Relaxed structures: HgO

In HgO, one Hg atom in 12 was replaced by Mn, Fe or Tl. All runs used one cell of 24 atoms, in which the atoms and the lattice relaxed.

HgO (P3221), relaxed in r2SCAN+rVV10:
{"group": "P3_221", "cell": {"a": 3.567, "c": 8.731}, "sites": [["Hg", "3a", 0, 0.7574, "1/3"], ["O", "3b", 0, 0.463, "5/6"]]}

Mn substituting for Hg in HgO (P3221), 1 in 12, spin-polarized, relaxed in r2SCAN+rVV10:
24
Lattice="7.1663 0 0 -3.5832 5.9665 -0.2115 0 -0.2955 8.656" pbc="T T T"
O 3.779 2.893 1.253
O 1.909 -0.049 1.443
O 5.524 -0.049 1.443
O 0.196 2.975 1.42
Hg -2.272 3.739 2.771
Hg 1.46 3.709 2.839
Hg -0.423 0.683 2.917
Hg 3.155 0.698 2.882
O 4.439 1.33 4.338
O 2.735 4.341 4.331
O -1.317 4.542 4.427
O 0.791 1.218 4.453
Hg -0.877 2.847 5.622
Hg 2.706 2.725 5.707
Mn 0.937 -0.197 5.771
Hg 4.523 -0.197 5.771
O 2.266 1.031 6.902
O 4.374 4.355 6.877
O -0.848 1.232 6.998
O 0.855 4.243 6.991
Hg -0.428 4.874 8.448
Hg 3.16 4.889 8.412
Hg 5.043 1.864 8.49
Hg 1.311 1.834 8.559

Mn substituting for Hg in HgO (P3221), 1 in 12, spin-polarized, relaxed in rVV10:
24
Lattice="7.2656 0 0 -3.6328 6.1649 -0.0779 0 -0.1075 8.7682" pbc="T T T"
Hg 4.943 2.266 -0.028
O 3.649 3.105 1.36
O 2.016 -0.018 1.461
O 5.636 -0.018 1.461
O 0.016 3.025 1.485
Hg 3.277 0.851 2.914
Hg 1.31 3.864 2.873
Hg 4.842 4.041 2.884
Hg -0.403 0.73 3.016
O 2.611 4.561 4.337
O 4.561 1.575 4.424
O 0.871 1.282 4.616
O -1.388 4.876 4.596
Mn 1.313 -0.072 5.845
Hg 4.786 -0.072 5.845
Hg 2.856 2.951 5.822
Hg -0.776 3.071 5.791
O 2.245 1.146 7.017
O -2.762 4.74 6.997
O 0.928 4.447 7.189
O 6.244 1.461 7.276
Hg 3.23 5.291 8.597
Hg 1.21 1.981 8.729
Hg -0.356 5.171 8.699

Fe substituting for Hg in HgO (P3221), 1 in 12, spin-polarized, relaxed in r2SCAN+rVV10:
24
Lattice="7.1871 0 0 -3.5935 6.0033 -0.1017 0 -0.1409 8.6061" pbc="T T T"
Hg -0.364 5.135 -0.081
Hg 4.902 2.275 0.001
O 1.982 -0.023 1.434
O 5.507 -0.023 1.434
O 0.059 2.887 1.37
O 3.653 3.07 1.397
Hg 3.23 0.821 2.848
Hg 1.308 3.681 2.766
Hg -2.356 3.946 2.887
Hg 6.701 0.687 2.959
O 2.56 4.387 4.204
O 4.501 1.514 4.321
O -1.202 4.733 4.485
O 0.662 1.204 4.586
Fe 1.362 -0.094 5.737
Hg 4.778 -0.094 5.737
Hg 2.876 2.858 5.694
Hg -0.717 2.958 5.679
O 4.256 4.611 6.788
O 2.391 1.083 6.888
O 0.908 4.302 7.052
O 6.154 1.429 7.169
Hg 3.108 5.129 8.414
Hg 1.238 1.869 8.486

Fe substituting for Hg in HgO (P3221), 1 in 12, spin-polarized, relaxed in rVV10:
24
Lattice="7.3967 0 0 -3.6983 6.1295 -0.07 0 -0.0963 8.7316" pbc="T T T"
Hg 5.038 2.336 0.02
Hg -0.372 5.23 -0.048
O 0.068 2.927 1.409
O 3.766 3.171 1.431
O 2.055 -0.016 1.455
O 5.656 -0.016 1.455
Hg 1.339 3.761 2.821
Hg 3.327 0.868 2.888
Hg 6.881 0.721 3.008
Hg -2.436 4.073 2.957
O 2.599 4.513 4.277
O 4.619 1.594 4.386
O -1.25 4.882 4.583
O 0.669 1.23 4.678
Fe 1.428 -0.064 5.821
Hg 4.942 -0.064 5.821
Hg -0.667 3.04 5.763
Hg 3.031 2.961 5.809
O 4.368 4.772 6.894
O 2.448 1.12 6.989
O 0.921 4.407 7.186
O 6.297 1.488 7.295
Hg 1.263 1.928 8.615
Hg 3.182 5.28 8.564

Tl substituting for Hg in HgO (P3221), 1 in 12, relaxed in r2SCAN+rVV10:
24
Lattice="7.1403 0 0 -3.5701 6.0875 -0.1676 0 -0.233 8.7249" pbc="T T T"
Hg 3.096 5.199 -0.119
Hg 1.327 2.219 -0.04
O 3.745 2.947 1.293
O 0.175 3.063 1.448
O 1.882 -0.039 1.454
O 5.433 -0.039 1.454
Hg -2.243 3.791 2.781
Hg 3.121 0.739 2.898
Hg -0.474 0.811 2.86
Hg 1.429 3.841 2.879
O 0.779 1.443 4.353
O 4.391 1.369 4.385
O -1.16 4.54 4.381
O 2.722 4.468 4.369
Hg -0.833 2.909 5.703
Tl 0.936 -0.155 5.817
Hg 4.5 -0.155 5.817
Hg 2.737 2.868 5.763
O 2.41 1.236 7.085
O -0.848 1.308 7.097
O 4.349 4.334 7.113
O 0.82 4.408 7.081
Hg 4.999 1.936 8.586
Hg -0.449 5.038 8.568

Tl substituting for Hg in HgO (P3221), 1 in 12, relaxed in rVV10:
24
Lattice="7.3141 0 0 -3.6571 6.2301 -0.1645 0 -0.2299 8.8739" pbc="T T T"
Hg 3.167 5.308 -0.114
Hg 1.356 2.253 -0.045
O 3.833 3.023 1.333
O 1.938 -0.038 1.479
O 5.573 -0.038 1.479
O 0.176 3.13 1.46
Hg -2.301 3.901 2.839
Hg -0.49 0.845 2.907
Hg 3.2 0.77 2.947
Hg 1.454 3.935 2.916
O 0.782 1.5 4.429
O 2.77 4.577 4.435
O 4.492 1.417 4.464
O -1.182 4.662 4.464
Hg -0.833 2.985 5.809
Tl 0.976 -0.153 5.916
Hg 4.632 -0.153 5.916
Hg 2.824 2.939 5.858
O -0.887 1.347 7.233
O 2.475 1.262 7.203
O 4.439 4.424 7.238
O 0.835 4.506 7.203
Hg -0.457 5.154 8.72
Hg 5.111 1.989 8.751
